Crystal record: CaSnSeTe (Pmm2)

CaSnSeTe was derived from SrSnSeTe (Pmm2) by replacing Sr by Ca.

Method
We optimised the atoms and lattice with plane-wave HSE06 in VASP, keeping the symmetry. For comparison we relaxed it with r2SCAN (VASP).

Computing times, on virtual CPUs of a shared Intel Xeon server
Method | k-points | One run
HSE06 (VASP) | 5×4×5 | 5.6 min on 12 CPUs
r2SCAN (VASP) | 6×5×6 | 1.9 min on 1 CPU
LAK (VASP) | 6×5×6 | 3.4 min on 1 CPU
OFR2 (VASP) | 6×5×6 | 93 s on 1 CPU
HSEsol (VASP) | 4×3×4 | 5.1 min on 2 CPUs
One run is the wall time to compute the 4-atom cell from scratch, at fixed geometry with those k-points, plus any analysis of its bands, orbitals and charges, which differs between methods. Semilocal runs correct the energies, forces and stresses of HSE06 (VASP) for a coarse k-mesh, and a single run's time leaves them out.

Spin-orbit coupling is left out of the gap, though the crystal holds Te. A mobility here is the drift mobility that phonons alone allow, with no impurities, defects or alloy disorder; a Hall mobility can be 0.6 to 2 times that. It is from the Boltzmann equation at its own method's geometry, with bands fitted to a separate HSE06 run and spin–orbit coupling added. The phonons and couplings are PBEsol's, as the program for them takes no meta-GGA. The phonons are adjusted to match the speeds of sound and zone-centre vibrations of that method, and PBEsol's permittivity is lowered by a rule tuned to measured ones. In tests with r2SCAN the mobility was 0.7 to 1.2 times the highest measured one for the purest crystals (Si, Ge, GaAs and InP). Across 33 crystals this ratio was typically 1.3, as it was with PBEsol, and between 0.8 and 5 in four cases out of five. A change of under about 10% can be numerical.

Properties
Method | Band gap (eV) | Formation energy (eV/atom) | Volume per atom (Å³) | Electron mobility at 300 K (mean over directions), in cm²/(V s)
HSE06 | 0.50 | −1.130 | 30.45 | n/a
r2SCAN | 0.36 | −1.182 | 30.56 | 226

PBEsol in the program Quantum ESPRESSO disagrees on the band gap, giving 0.05 eV.

Stability
At 0 K, PBEsol in the program Quantum ESPRESSO finds no imaginary vibration at the zone centre.

Structure
Orthorhombic, Pmm2 (No. 25), with a = 4.358 Å, b = 6.221 Å, c = 4.493 Å
Se 1b (0, 1/2, 0.029)
Ca 1a (0, 0, 0.003)
Sn 1d (1/2, 1/2, 0.440)
Te 1c (1/2, 0, 0.500)